Relaxed structures: GaB5N3P3

In GaB5N3P3 at 4.5 GPa, every P atom was replaced by As or Sb. Each began in the structure of GaB5N3P3, and the atoms and the lattice relaxed at 4.5 GPa within its symmetry.

GaB5N3P3 (P3m1), at 4.5 GPa, relaxed in r2SCAN+rVV10 (VASP):
{"group": "P3m1", "cell": {"a": 2.761, "c": 17.237}, "sites": [["B", "1a", 0, 0, 0.3409], ["B", "1a", 0, 0, 0.6658], ["B", "1c", "2/3", "1/3", 0.2205], ["B", "1c", "2/3", "1/3", 0.5017], ["B", "1c", "2/3", "1/3", 0.7865], ["Ga", "1a", 0, 0, 0.9319], ["N", "1a", 0, 0, 0.2513], ["N", "1a", 0, 0, 0.8121], ["N", "1c", "2/3", "1/3", 0.6919], ["P", "1a", 0, 0, 0.5496], ["P", "1c", "2/3", "1/3", 0.1057], ["P", "1c", "2/3", "1/3", 0.392]]}

GaB5N3As3 (P3m1), at 4.5 GPa, relaxed in r2SCAN+rVV10 (VASP):
{"group": "P3m1", "cell": {"a": 2.848, "c": 17.723}, "sites": [["As", "1a", 0, 0, 0.5539], ["As", "1c", "2/3", "1/3", 0.1008], ["As", "1c", "2/3", "1/3", 0.3904], ["B", "1a", 0, 0, 0.3345], ["B", "1a", 0, 0, 0.6732], ["B", "1c", "2/3", "1/3", 0.2182], ["B", "1c", "2/3", "1/3", 0.5017], ["B", "1c", "2/3", "1/3", 0.7887], ["Ga", "1a", 0, 0, 0.9304], ["N", "1a", 0, 0, 0.2487], ["N", "1a", 0, 0, 0.8127], ["N", "1c", "2/3", "1/3", 0.6968]]}

GaB5N3As3 (P3m1), at 4.5 GPa, relaxed in rev-vdW-DF2 (VASP):
{"group": "P3m1", "cell": {"a": 2.854, "c": 17.787}, "sites": [["As", "1a", 0, 0, 0.5546], ["As", "1c", "2/3", "1/3", 0.0995], ["As", "1c", "2/3", "1/3", 0.3899], ["B", "1a", 0, 0, 0.3331], ["B", "1a", 0, 0, 0.6746], ["B", "1c", "2/3", "1/3", 0.2174], ["B", "1c", "2/3", "1/3", 0.5013], ["B", "1c", "2/3", "1/3", 0.7895], ["Ga", "1a", 0, 0, 0.9321], ["N", "1a", 0, 0, 0.2476], ["N", "1a", 0, 0, 0.8129], ["N", "1c", "2/3", "1/3", 0.6974]]}

GaB5N3Sb3 (P3m1), at 4.5 GPa, relaxed in r2SCAN+rVV10 (VASP):
{"group": "P3m1", "cell": {"a": 2.809, "c": 20.789}, "sites": [["B", "1a", 0, 0, 0.289], ["B", "1a", 0, 0, 0.7084], ["B", "1c", "2/3", "1/3", 0.1936], ["B", "1c", "2/3", "1/3", 0.4992], ["B", "1c", "2/3", "1/3", 0.807], ["Ga", "1a", 0, 0, 0.9278], ["N", "1a", 0, 0, 0.2174], ["N", "1a", 0, 0, 0.8271], ["N", "1c", "2/3", "1/3", 0.7271], ["Sb", "1a", 0, 0, 0.5911], ["Sb", "1c", "2/3", "1/3", 0.0808], ["Sb", "1c", "2/3", "1/3", 0.3817]]}

GaB5N3Sb3 (P3m1), at 4.5 GPa, relaxed in rev-vdW-DF2 (VASP):
{"group": "P3m1", "cell": {"a": 2.82, "c": 20.821}, "sites": [["B", "1a", 0, 0, 0.2878], ["B", "1a", 0, 0, 0.7097], ["B", "1c", "2/3", "1/3", 0.1926], ["B", "1c", "2/3", "1/3", 0.4988], ["B", "1c", "2/3", "1/3", 0.8079], ["Ga", "1a", 0, 0, 0.9297], ["N", "1a", 0, 0, 0.2161], ["N", "1a", 0, 0, 0.8274], ["N", "1c", "2/3", "1/3", 0.7277], ["Sb", "1a", 0, 0, 0.5917], ["Sb", "1c", "2/3", "1/3", 0.0794], ["Sb", "1c", "2/3", "1/3", 0.3812]]}
